Relaxed structures: In2CS

In In2CS, one In atom in 26 (4-fold site) was replaced by Si or Ga. All runs used one cell of 52 atoms, in which the atoms and the lattice relaxed.

In2CS (R3m), relaxed in PBE:
{"group": "R3m", "cell": {"a": 3.849, "c": 20.17}, "sites": [["C", "3a", 0, 0, 0.6274], ["In", "3a", 0, 0, 0.5193], ["In", "3a", 0, 0, 0.9817], ["S", "3a", 0, 0, 0.1216]]}

Si substituting for In (4-fold site) in In2CS (R3m), 1 in 26, relaxed in PBE:
{"group": "R3", "cell": {"a": 13.831, "c": 20.124}, "sites": [["C", "3a", 0, 0, 0.2255], ["C", "9b", 0.0253, 0.437, 0.9095], ["C", "9b", 0.052, 0.8725, 0.5753], ["C", "9b", 0.103, 0.7444, 0.9114], ["C", "9b", 0.1801, 0.052, 0.91], ["In", "3a", 0, 0, 0.5966], ["In", "9b", 0.025, 0.4356, 0.8016], ["In", "9b", 0.0262, 0.4358, 0.2639], ["In", "9b", 0.0515, 0.8733, 0.9304], ["In", "9b", 0.052, 0.8729, 0.4672], ["In", "9b", 0.1021, 0.742, 0.2638], ["In", "9b", 0.105, 0.7468, 0.8032], ["In", "9b", 0.179, 0.0503, 0.2604], ["In", "9b", 0.1801, 0.0534, 0.8015], ["S", "3a", 0, 0, 0.7366], ["S", "9b", 0.0263, 0.4349, 0.4033], ["S", "9b", 0.0438, 0.8862, 0.0796], ["S", "9b", 0.0988, 0.7398, 0.4032], ["S", "9b", 0.1805, 0.0529, 0.4008], ["Si", "3a", 0, 0, 0.1359]]}

Ga substituting for In (4-fold site) in In2CS (R3m), 1 in 26, relaxed in PBE:
{"group": "R3", "cell": {"a": 13.849, "c": 20.083}, "sites": [["C", "3a", 0, 0, 0.8432], ["C", "9b", 0.0253, 0.5891, 0.4998], ["C", "9b", 0.0515, 0.1797, 0.1667], ["C", "9b", 0.1031, 0.3589, 0.5011], ["C", "9b", 0.1795, 0.1279, 0.5012], ["Ga", "3a", 0, 0, 0.9411], ["In", "3a", 0, 0, 0.4799], ["In", "9b", 0.0259, 0.5903, 0.1464], ["In", "9b", 0.0268, 0.5891, 0.6084], ["In", "9b", 0.0504, 0.1778, 0.8153], ["In", "9b", 0.0522, 0.1796, 0.2751], ["In", "9b", 0.1022, 0.3593, 0.1463], ["In", "9b", 0.1044, 0.3602, 0.6095], ["In", "9b", 0.1791, 0.1277, 0.1451], ["In", "9b", 0.1794, 0.1275, 0.6095], ["S", "3a", 0, 0, 0.34], ["S", "9b", 0.0259, 0.5916, 0.0067], ["S", "9b", 0.0522, 0.1801, 0.6748], ["S", "9b", 0.1021, 0.3596, 0.0067], ["S", "9b", 0.1679, 0.1208, 0.0026]]}
